Relaxed structures: SnGeSb8Te14

In SnGeSb8Te14, every Te atom was replaced by S or Se. Each began in the structure of SnGeSb8Te14, and the atoms and the lattice relaxed within its symmetry.

SnGeSb8Te14 (P2/m), relaxed in LDA (CP2K):
{"group": "P2/m", "cell": {"a": 7.433, "b": 4.279, "c": 23.127, "beta": 90.41}, "sites": [["Ge", "1a", 0, 0, 0], ["Sb", "2m", 0.3307, 0, 0.8403], ["Sb", "2m", 0.3343, 0, 0.5838], ["Sb", "2n", 0.1656, 0.5, 0.4161], ["Sb", "2n", 0.1668, 0.5, 0.1609], ["Sn", "1e", 0.5, 0.5, 0], ["Te", "1c", 0, 0, 0.5], ["Te", "1h", 0.5, 0.5, 0.5], ["Te", "2m", 0.0003, 0, 0.234], ["Te", "2m", 0.3248, 0, 0.0763], ["Te", "2m", 0.3318, 0, 0.3424], ["Te", "2n", 0.1568, 0.5, 0.926], ["Te", "2n", 0.1689, 0.5, 0.6574], ["Te", "2n", 0.4953, 0.5, 0.7671]]}

SnGeSb8S14 (P2/m), relaxed in LDA (CP2K):
{"group": "P2/m", "cell": {"a": 6.715, "b": 3.866, "c": 20.663, "beta": 90.23}, "sites": [["Ge", "1a", 0, 0, 0], ["S", "1c", 0, 0, 0.5], ["S", "1h", 0.5, 0.5, 0.5], ["S", "2m", 0.0044, 0, 0.7668], ["S", "2m", 0.3216, 0, 0.0772], ["S", "2m", 0.332, 0, 0.344], ["S", "2n", 0.1549, 0.5, 0.925], ["S", "2n", 0.1677, 0.5, 0.6557], ["S", "2n", 0.4941, 0.5, 0.7672], ["Sb", "2m", 0.3309, 0, 0.836], ["Sb", "2m", 0.3342, 0, 0.5855], ["Sb", "2n", 0.164, 0.5, 0.1628], ["Sb", "2n", 0.1655, 0.5, 0.4143], ["Sn", "1e", 0.5, 0.5, 0]]}

SnGeSb8Se14 (P2/m), relaxed in LDA (CP2K):
{"group": "P2/m", "cell": {"a": 6.968, "b": 4.013, "c": 21.521, "beta": 90.29}, "sites": [["Ge", "1a", 0, 0, 0], ["Sb", "2m", 0.3305, 0, 0.8372], ["Sb", "2m", 0.3342, 0, 0.5853], ["Sb", "2n", 0.1655, 0.5, 0.4146], ["Sb", "2n", 0.1658, 0.5, 0.163], ["Se", "1c", 0, 0, 0.5], ["Se", "1h", 0.5, 0.5, 0.5], ["Se", "2m", 0.0016, 0, 0.7648], ["Se", "2m", 0.3237, 0, 0.0773], ["Se", "2m", 0.3319, 0, 0.3423], ["Se", "2n", 0.1561, 0.5, 0.925], ["Se", "2n", 0.1684, 0.5, 0.6576], ["Se", "2n", 0.495, 0.5, 0.7657], ["Sn", "1e", 0.5, 0.5, 0]]}
